Relaxed structures: TaSn3SSe7

In TaSn3SSe7, one Ta atom in 4 was replaced by Y or Nb. All runs used one cell of 48 atoms, in which the atoms and the lattice relaxed.

Y substituting for Ta in TaSn3SSe7 (P3m1), 1 in 4, relaxed in r2SCAN+D3(BJ):
{"group": "P3m1", "cell": {"a": 7.528, "c": 24.675}, "sites": [["S", "1c", "2/3", "1/3", 0.5656], ["S", "3d", 0.1667, 0.3334, 0.5659], ["Se", "1b", "1/3", "2/3", 0.1871], ["Se", "1b", "1/3", "2/3", 0.4432], ["Se", "1b", "1/3", "2/3", 0.6851], ["Se", "1b", "1/3", "2/3", 0.9318], ["Se", "1c", "2/3", "1/3", 0.0607], ["Se", "1c", "2/3", "1/3", 0.3163], ["Se", "1c", "2/3", "1/3", 0.8081], ["Se", "3d", 0.1665, 0.333, 0.0607], ["Se", "3d", 0.1667, 0.3333, 0.3163], ["Se", "3d", 0.1783, 0.3567, 0.8095], ["Se", "3d", 0.333, 0.1665, 0.4433], ["Se", "3d", 0.3334, 0.1667, 0.1871], ["Se", "3d", 0.3334, 0.1667, 0.9314], ["Se", "3d", 0.3567, 0.1784, 0.6838], ["Sn", "1a", 0, 0, 0.2517], ["Sn", "1a", 0, 0, 0.5076], ["Sn", "1a", 0, 0, 0.9961], ["Sn", "3d", 0, 0.5, 0.2517], ["Sn", "3d", 0.0001, 0.5, 0.5074], ["Sn", "3d", 0.5001, 0.0001, 0.9962], ["Ta", "3d", 0.5, 0, 0.7466], ["Y", "1a", 0, 0, 0.7466]]}

Y substituting for Ta in TaSn3SSe7 (P3m1), 1 in 4, relaxed in rVV10:
{"group": "P3m1", "cell": {"a": 7.698, "c": 24.327}, "sites": [["S", "1c", "2/3", "1/3", 0.567], ["S", "3d", 0.1667, 0.3334, 0.5675], ["Se", "1b", "1/3", "2/3", 0.1846], ["Se", "1b", "1/3", "2/3", 0.4398], ["Se", "1b", "1/3", "2/3", 0.6829], ["Se", "1b", "1/3", "2/3", 0.9302], ["Se", "1c", "2/3", "1/3", 0.0645], ["Se", "1c", "2/3", "1/3", 0.3194], ["Se", "1c", "2/3", "1/3", 0.8093], ["Se", "3d", 0.1665, 0.3329, 0.0644], ["Se", "3d", 0.1667, 0.3334, 0.3194], ["Se", "3d", 0.1784, 0.3567, 0.8104], ["Se", "3d", 0.3328, 0.1664, 0.4399], ["Se", "3d", 0.3334, 0.1667, 0.1847], ["Se", "3d", 0.3334, 0.1667, 0.9297], ["Se", "3d", 0.3567, 0.1784, 0.6819], ["Sn", "1a", 0, 0, 0.252], ["Sn", "1a", 0, 0, 0.5069], ["Sn", "1a", 0, 0, 0.9971], ["Sn", "3d", 0.0002, 0.5001, 0.5067], ["Sn", "3d", 0.5, 0, 0.252], ["Sn", "3d", 0.5001, 0.0002, 0.9973], ["Ta", "3d", 0.5, 0.0001, 0.746], ["Y", "1a", 0, 0, 0.7461]]}

Nb substituting for Ta in TaSn3SSe7 (P3m1), 1 in 4, relaxed in r2SCAN+D3(BJ):
{"group": "P3m1", "cell": {"a": 7.449, "c": 24.75}, "sites": [["Nb", "1a", 0, 0, 0.7465], ["S", "1c", "2/3", "1/3", 0.5674], ["S", "3d", 0.1667, 0.3333, 0.5674], ["Se", "1b", "1/3", "2/3", 0.1869], ["Se", "1b", "1/3", "2/3", 0.4441], ["Se", "1b", "1/3", "2/3", 0.6847], ["Se", "1b", "1/3", "2/3", 0.9301], ["Se", "1c", "2/3", "1/3", 0.0599], ["Se", "1c", "2/3", "1/3", 0.3167], ["Se", "1c", "2/3", "1/3", 0.8083], ["Se", "3d", 0.1666, 0.3333, 0.0599], ["Se", "3d", "1/6", 0.3333, 0.3167], ["Se", "3d", 0.1682, 0.3364, 0.8084], ["Se", "3d", 0.3333, 0.1666, 0.4441], ["Se", "3d", 0.3333, 0.1667, 0.93], ["Se", "3d", 0.3333, 0.1667, 0.1869], ["Se", "3d", 0.3364, 0.1682, 0.6846], ["Sn", "1a", 0, 0, 0.2518], ["Sn", "1a", 0, 0, 0.5087], ["Sn", "1a", 0, 0, 0.995], ["Sn", "3d", 0, 0.5, 0.2518], ["Sn", "3d", 0, 0.5, 0.995], ["Sn", "3d", 0.5, 0, 0.5087], ["Ta", "3d", 0.5, 0, 0.7464]]}

Nb substituting for Ta in TaSn3SSe7 (P3m1), 1 in 4, relaxed in rVV10:
{"group": "P3m1", "cell": {"a": 7.617, "c": 24.454}, "sites": [["Nb", "1a", 0, 0, 0.7461], ["S", "1c", "2/3", "1/3", 0.569], ["S", "3d", 0.1666, 0.3333, 0.5691], ["Se", "1b", "1/3", "2/3", 0.1845], ["Se", "1b", "1/3", "2/3", 0.4412], ["Se", "1b", "1/3", "2/3", 0.6829], ["Se", "1b", "1/3", "2/3", 0.9283], ["Se", "1c", "2/3", "1/3", 0.0632], ["Se", "1c", "2/3", "1/3", 0.3195], ["Se", "1c", "2/3", "1/3", 0.8093], ["Se", "3d", 0.1667, 0.3333, 0.0632], ["Se", "3d", 0.1667, 0.3333, 0.3195], ["Se", "3d", 0.1682, 0.3364, 0.8094], ["Se", "3d", 0.3332, 0.1666, 0.9283], ["Se", "3d", 0.3333, 0.1666, 0.4412], ["Se", "3d", 0.3333, 0.1667, 0.1845], ["Se", "3d", 0.3362, 0.1681, 0.6828], ["Sn", "1a", 0, 0, 0.252], ["Sn", "1a", 0, 0, 0.5082], ["Sn", "1a", 0, 0, 0.9959], ["Sn", "3d", 0, 0.5, 0.252], ["Sn", "3d", 0, 0.5, 0.9958], ["Sn", "3d", 0.5, 0, 0.5082], ["Ta", "3d", 0.5001, 0.0001, 0.746]]}

Nb substituting for Ta in TaSn3SSe7 (P3m1), 1 in 4, relaxed in HSE06+D3(BJ):
{"group": "P3m1", "cell": {"a": 7.344, "c": 23.766}, "sites": [["Nb", "1a", 0, 0, 0.7467], ["S", "1c", "2/3", "1/3", 0.5696], ["S", "3d", 0.1666, 0.3333, 0.5697], ["Se", "1b", "1/3", "2/3", 0.1843], ["Se", "1b", "1/3", "2/3", 0.4418], ["Se", "1b", "1/3", "2/3", 0.6819], ["Se", "1b", "1/3", "2/3", 0.9274], ["Se", "1c", "2/3", "1/3", 0.0621], ["Se", "1c", "2/3", "1/3", 0.3191], ["Se", "1c", "2/3", "1/3", 0.8116], ["Se", "3d", 0.1667, 0.3334, 0.3191], ["Se", "3d", 0.1667, 0.3334, 0.0622], ["Se", "3d", 0.1677, 0.3355, 0.8116], ["Se", "3d", 0.3331, 0.1666, 0.9274], ["Se", "3d", 0.3332, 0.1666, 0.1843], ["Se", "3d", 0.3333, 0.1666, 0.4418], ["Se", "3d", 0.3354, 0.1677, 0.6819], ["Sn", "1a", 0, 0, 0.2517], ["Sn", "1a", 0, 0, 0.509], ["Sn", "1a", 0, 0, 0.9948], ["Sn", "3d", 0, 0.5, 0.9947], ["Sn", "3d", 0.5, 0, 0.2516], ["Sn", "3d", 0.5, 0, 0.509], ["Ta", "3d", 0.5, 0.0001, 0.7467]]}
